Relaxed structures: Y6In2NO

One point defect at a time was put into Y6In2NO: O vacancy; Y vacancy; In vacancy. The perfect cell has 40 atoms. Its lattice was held, and the atoms relaxed.

Y6In2NO (Fm-3m), relaxed in PBEsol:
{"group": "Fm-3m", "cell": {"a": 9.479}, "sites": [["In", "8c", 0.25, 0.25, 0.25], ["N", "4b", 0, 0, 0.5], ["O", "4a", 0, 0, 0], ["Y", "24e", 0, 0, 0.2521]]}

A neutral O vacancy in Y6In2NO (Fm-3m), 40-atom cell, relaxed in r2SCAN:
{"group": "Pm-3m", "cell": {"a": 9.58}, "sites": [["In", "8g", 0.2505, 0.2505, 0.2505], ["N", "1b", 0.5, 0.5, 0.5], ["N", "3d", 0, 0, 0.5], ["O", "3c", 0, 0.5, 0.5], ["Y", "6e", 0, 0, 0.2557], ["Y", "6f", 0.2528, 0.5, 0.5], ["Y", "12h", 0, 0.2482, 0.5]]}

A neutral O vacancy in Y6In2NO (Fm-3m), 40-atom cell, relaxed in PBEsol:
{"group": "Pm-3m", "cell": {"a": 9.479}, "sites": [["In", "8g", 0.2505, 0.2505, 0.2505], ["N", "1b", 0.5, 0.5, 0.5], ["N", "3d", 0, 0, 0.5], ["O", "3c", 0, 0.5, 0.5], ["Y", "6e", 0, 0, 0.2556], ["Y", "6f", 0.2526, 0.5, 0.5], ["Y", "12h", 0, 0.2486, 0.5]]}

A neutral Y vacancy in Y6In2NO (Fm-3m), 40-atom cell, relaxed in r2SCAN:
{"group": "P4mm", "cell": {"a": 9.58, "c": 9.58}, "sites": [["In", "4d", 0.2455, 0.2455, 0.7501], ["In", "4d", 0.2514, 0.2514, 0.2498], ["N", "1a", 0, 0, 0.4986], ["N", "1b", 0.5, 0.5, 0.4904], ["N", "2c", 0, 0.5, 0.9998], ["O", "1a", 0, 0, 0.0009], ["O", "1b", 0.5, 0.5, 0.01], ["O", "2c", 0, 0.5, 0.5005], ["Y", "1a", 0, 0, 0.2521], ["Y", "1a", 0, 0, 0.7474], ["Y", "1b", 0.5, 0.5, 0.2511], ["Y", "2c", 0, 0.5, 0.2476], ["Y", "2c", 0, 0.5, 0.7521], ["Y", "4e", 0, 0.2491, 0.4997], ["Y", "4e", 0, 0.2531, 0.9997], ["Y", "4f", 0.2522, 0.5, 0.9881], ["Y", "4f", 0.2576, 0.5, 0.513]]}

A neutral Y vacancy in Y6In2NO (Fm-3m), 40-atom cell, relaxed in PBEsol:
{"group": "P4mm", "cell": {"a": 9.479, "c": 9.479}, "sites": [["In", "4d", 0.2455, 0.2455, 0.7501], ["In", "4d", 0.2515, 0.2515, 0.2498], ["N", "1a", 0, 0, 0.4989], ["N", "1b", 0.5, 0.5, 0.4924], ["N", "2c", 0, 0.5, 0], ["O", "1a", 0, 0, 0.0005], ["O", "1b", 0.5, 0.5, 0.0075], ["O", "2c", 0, 0.5, 0.5005], ["Y", "1a", 0, 0, 0.2519], ["Y", "1a", 0, 0, 0.7477], ["Y", "1b", 0.5, 0.5, 0.2509], ["Y", "2c", 0, 0.5, 0.248], ["Y", "2c", 0, 0.5, 0.752], ["Y", "4e", 0, 0.2493, 0.4997], ["Y", "4e", 0, 0.2529, 0.9998], ["Y", "4f", 0.2522, 0.5, 0.9887], ["Y", "4f", 0.2571, 0.5, 0.5122]]}

A neutral In vacancy in Y6In2NO (Fm-3m), 40-atom cell, relaxed in r2SCAN:
{"group": "P-43m", "cell": {"a": 9.58}, "sites": [["In", "1b", 0.5, 0.5, 0.5], ["In", "3c", 0, 0.5, 0.5], ["In", "3d", 0, 0, 0.5], ["N", "4e", 0.2493, 0.2493, 0.7507], ["O", "4e", 0.2485, 0.2485, 0.2485], ["Y", "12i", 0.0025, 0.2508, 0.7492], ["Y", "12i", 0.2499, 0.2499, 0.5018]]}

A neutral In vacancy in Y6In2NO (Fm-3m), 40-atom cell, relaxed in PBEsol:
{"group": "P-43m", "cell": {"a": 9.479}, "sites": [["In", "1b", 0.5, 0.5, 0.5], ["In", "3c", 0, 0.5, 0.5], ["In", "3d", 0, 0, 0.5], ["N", "4e", 0.2492, 0.2492, 0.7508], ["O", "4e", 0.2485, 0.2485, 0.2485], ["Y", "12i", 0.0023, 0.2511, 0.7489], ["Y", "12i", 0.25, 0.25, 0.5016]]}
